Crystal record: Cs3LiCrO4 (C2/c)

The starting structure is that of K3LiIrO4 (C2/c), with Ir replaced by Cr, and K replaced by Cs.

Method
VASP relaxed the atoms and the lattice in PBE+U, with PBE PAW potentials (Li_sv, O, Cr_pv, Cs_sv), a 520 eV cutoff, Gaussian smearing of 0.05 eV, U = 3.7 eV on Cr d and 3×3×4 k-points along the computed cell's own vectors. r2SCAN was run once at that geometry, with no U, from the same starting spins. Its potential for Cr has the 3p shell in the core. The spins are collinear and spin–orbit coupling is left out, so no moment has an orbital part. An atom's moment is the part within a sphere round it, so the atoms' moments needn't add up to the cell's. In a test, such moments on V to Ni lay typically 0.2 to 0.4 μB from measured ordered moments. In a test, a search of spin orders like the one below ended with antiparallel spins for three in four known antiferromagnets, and with parallel ones for seven in eight ferromagnets.

Computing times, on virtual CPUs of a shared server
Method | k-points | Work | Runs | Total CPU time
PBE+U (VASP) | 3×3×4 | 1 cell of 18 atoms, relaxed | 8 | 3 h
r2SCAN (VASP) | 3×3×4 | 1 cell of 18 atoms, fixed geometry | 1 | 40 min
A total includes any relaxation, mostly from another method's geometry, and further runs for band edges, spin states, other properties or references, whose cells and meshes can differ.

A machine-learned potential finds that the relaxed structure, once disturbed, distorts and gains about 173 meV per atom or more. The PBE+U formation energy is against the pure elements, each relaxed by the same method but with no U on Cr. It includes the fitted corrections of Wang et al. (2021) that the Materials Project uses: −0.687 eV for each O and −1.999 eV for each Cr. In a test on known compounds, such values lay typically 0.05 eV per atom from measured enthalpies, and over 0.18 in one case of ten. It doesn't show whether the crystal is stable against other compounds.

Structure
The crystal is monoclinic, C2/c (No. 15), with a = 11.179 Å, b = 10.741 Å, c = 6.457 Å, β = 106.0°. These and the sites are of the conventional cell, and the computed one has 18 atoms.

Element | Site | Position | Spin moment in PBE+U (μB) | Spin moment in r2SCAN (μB)
Li | 4e | 0, 0.7274, 1/4 | 0.00 | 0.00
O | 8f | 0.3408, 0.1474, 0.2374 | −0.01 | 0.02
O | 8f | 0.1042, 0.1836, 0.0131 | −0.14 | −0.14
Cr | 4c | 1/4, 1/4, 0 | 2.16 | 2.06
Cs | 8f | 0.1579, 0.0924, 0.4688 | 0.00 | 0.00
Cs | 4e | 0, 0.4157, 1/4 | 0.00 | 0.00

Results
Net spin moment of the 18-atom cell: PBE+U gives 4.00 μB, r2SCAN gives 4.00 μB
Formation energy: PBE+U gives −1.706 eV/atom
Volume: PBE+U gives 20.70 Å³ per atom

In PBE+U the state given has parallel spins, and a gap at the computed k-points. Its spins started with sizes of 4 μB on Cr. The crystal was first relaxed from a start with parallel spins, and one other pattern of signs was then tried at that geometry. The first state is the one given. The other had antiparallel spins that cancel, and lay within 1 meV per atom of Cr of it, above or below. So small a difference leaves the true order open. The relaxation kept the symmetry of the atoms and their starting spins. Any distortions of under 0.02 Å were then averaged out.